Relaxed structures: Al2B2N3P

In Al2B2N3P, every Al atom was replaced by Ga or In. Each began in the structure of Al2B2N3P, and the atoms and the lattice relaxed within its symmetry.

In2B2N3P (Pmm2), unstable to distortion according to a learned potential, relaxed in rev-vdW-DF2 (Quantum ESPRESSO):
{"group": "Pmm2", "cell": {"a": 3.449, "b": 6.372, "c": 5.592}, "sites": [["B", "1b", 0, 0.5, 0.566], ["B", "1d", 0.5, 0.5, 0.143], ["In", "1a", 0, 0, 0.0607], ["In", "1c", 0.5, 0, 0.5638], ["N", "1a", 0, 0, 0.7133], ["N", "1b", 0, 0.5, 0.2995], ["N", "1c", 0.5, 0, 0.2145], ["P", "1d", 0.5, 0.5, 0.7726]]}

Ga2B2N3P (Pmm2), held on the lattice of Al2B2N3P, relaxed in rev-vdW-DF2 (Quantum ESPRESSO):
{"group": "Pmm2", "cell": {"a": 3.004, "b": 6.522, "c": 5.262}, "sites": [["B", "1b", 0, 0.5, 0.4637], ["B", "1d", 0.5, 0.5, 0.046], ["Ga", "1a", 0, 0, 0.1585], ["Ga", "1c", 0.5, 0, 0.6592], ["N", "1a", 0, 0, 0.8278], ["N", "1b", 0, 0.5, 0.1785], ["N", "1c", 0.5, 0, 0.327], ["P", "1d", 0.5, 0.5, 0.6725]]}
